Relaxed structures: MgCu2

In MgCu2, a fraction x of the Cu atoms was replaced by Ag. Every composition used one cell of 6 atoms with 4 of these sites, and the atoms and the lattice relaxed.

MgCu2 (Fd-3m), relaxed in LDA (VASP):
{"group": "Fd-3m", "origin": 2, "cell": {"a": 6.854}, "sites": [["Cu", "16d", 0, 0, 0.5], ["Mg", "8a", 0.125, 0.125, 0.125]]}

MgCuAg (Imma), unstable to distortion according to a learned potential, relaxed in LDA (VASP):
{"group": "Imma", "cell": {"a": 4.89, "b": 5.397, "c": 7.134}, "sites": [["Ag", "4a", 0, 0, 0], ["Cu", "4c", 0.25, 0.25, 0.25], ["Mg", "4e", 0, 0.25, 0.6183]]}
